Computed properties of LiTiPb2O6 (I4/m)

LiTiPb2O6 was derived from LiRuPb2O6 (I4/m) by replacing Ru by Ti.

We optimised the atoms and lattice with plane-wave r2SCAN in VASP, keeping the symmetry. For comparison we relaxed it with PBEsol (VASP) and the machine-learned potential MACE-MPA-0.

Computing times, on virtual CPUs of a shared Intel Xeon server
Method | k-points | One run
r2SCAN (VASP) | 8×8×8 | 3.2 min on 4 CPUs
PBEsol (VASP) | 8×8×8 | 2.2 min on 2 CPUs
r2SCAN+rVV10 (VASP) | 8×8×8 | 6.1 min on 2 CPUs
rMS-RPBEl (VASP) | 8×8×8 | 5.6 min on 2 CPUs
MACE-MPA-0 | n/a | under 1 s on 1 CPU
One run is the wall time to compute the 10-atom cell from scratch, at fixed geometry with those k-points, plus any analysis of its bands, orbitals and charges, which differs between methods.

A machine-learned potential finds that this structure, once disturbed, distorts and gains at least 151 meV per atom. Optical values are for the mean permittivity over polarisations, from direct transitions, broadened by 0.1 eV or more, and lack excitons, local fields and phonons. They have a k-mesh of their own (12×12×12), which can leave them a few per cent off. Free electrons have Gaussian fillings of 0.2 eV here, and an assumed damping of 0.1 eV. In tests on known metals, the reflectance of orange or red light was typically 5 points off, but up to 30 in coloured ones such as copper and gold. In tests on known crystals, the index and extinction at 193 nm were typically 0.1 off, and at times 0.6. The density of states is a broadened average over interpolated bands, and can be 20% or more from the value at the Fermi level itself.

The crystal is tetragonal (I4/m). Its primitive cell in fractional coordinates:
a, b, c = 5.455, 5.455, 5.455 Å; α, β, γ = 117.73°, 117.73°, 93.99°
Li 0 0 0
O 0.2507 0.2507 0
O 0.7493 0.7493 0
O 0.347 0.1783 0.5253
O 0.653 0.8217 0.4747
O 0.1783 0.653 0.8313
O 0.8217 0.347 0.1687
Ti 0.5 0.5 0
Pb 0.75 0.25 0.5
Pb 0.25 0.75 0.5

At 0 K, MACE-MPA-0 finds it unstable, with imaginary vibration at the zone centre (down to 193i cm⁻¹).

Property | r2SCAN | PBEsol | MACE-MPA-0
Formation energy (eV/atom) | −1.708 | −1.606 | n/a
Volume per atom (Å³) | 11.84 | 11.71 | 12.42
Reflectance at 589 nm (%) | 33.8 | 28.5 | n/a
Refractive index at 589 nm | 1.82 | 1.71 | n/a
Extinction coefficient at 193 nm | 0.83 | 1.11 | n/a
Density of states at E_F (states/eV per atom) | 0.30 | 0.31 | n/a

It has no band gap in r2SCAN, and the states at the Fermi level are mainly O p and Pb s.